Relaxed structures: Sc3In2N5

One point defect at a time was put into Sc3In2N5: Sc vacancy (site 1 of 2); O interstitial. The perfect cell has 30 atoms. Its lattice was held, and the atoms relaxed.

A neutral Sc vacancy (site 1 of 2) in Sc3In2N5 (C2/m), 30-atom cell, spin-polarized, relaxed in PBE (VASP):
29
Lattice="-5.3535 -4.8993 0.0065 -5.3535 4.8993 0.0065 3.9018 0 -6.9496" pbc="T T T"
N -1.548 -1.766 -6.881
N -1.548 1.766 -6.881
Sc -2.989 -3.306 -6.267
Sc -2.831 0 -6.296
Sc -2.989 3.306 -6.267
N -4.302 -1.642 -5.622
N -4.302 1.642 -5.622
N 1.118 0 -5.423
In -0.453 -1.605 -4.913
In -5.84 0 -4.918
In -0.453 1.605 -4.913
N -2.016 -3.256 -4.167
N -2.004 0 -4.183
N -2.016 3.256 -4.167
Sc -3.399 -1.621 -3.424
Sc -8.729 0 -3.417
Sc -3.399 1.621 -3.424
N -4.855 0 -2.926
N -4.778 -3.259 -2.755
N -4.778 3.259 -2.755
In -6.249 -1.589 -2.047
In -1.084 0 -2.033
In -6.249 1.589 -2.047
N -2.425 -1.749 -1.41
N -2.425 1.749 -1.41
N -7.847 0 -1.308
Sc -3.908 -3.214 -0.676
Sc -3.908 3.214 -0.676
N -0.027 0 -0.007

A neutral O interstitial in Sc3In2N5 (C2/m), 30-atom cell, relaxed in PBE (VASP):
31
Lattice="-5.3535 -4.8993 0.0065 -5.3535 4.8993 0.0065 3.9018 0 -6.9496" pbc="T T T"
N -1.361 2.078 -6.596
Sc -2.898 -3.234 -6.306
Sc -2.941 0.005 -6.226
Sc -2.954 3.354 -6.203
N -4.226 -1.591 -5.625
N 1.022 0.016 -5.63
N -4.289 1.644 -5.617
In -0.47 -1.626 -4.944
In -5.815 -0.022 -4.928
In -0.395 1.62 -4.77
N -2.047 -3.274 -4.263
N -1.994 -0.007 -4.189
N -2.032 3.315 -4.133
Sc -3.424 -1.605 -3.552
Sc 1.94 -0.013 -3.489
Sc -3.406 1.634 -3.483
N -4.778 -0.039 -2.88
N -4.793 -3.259 -2.777
N -4.829 3.241 -2.782
In -6.449 1.663 -2.304
In -6.345 -1.592 -2.07
In -0.972 -0.002 -2.083
N -2.455 -1.663 -1.379
N -7.918 0.005 -1.394
N -2.538 1.621 -1.378
Sc -3.768 -0.109 -0.779
Sc -3.901 -3.284 -0.707
Sc -3.866 3.322 -0.732
O -5.491 0.976 -0.545
N -5.357 -4.834 -0.02
N -5.333 -1.706 -0.041
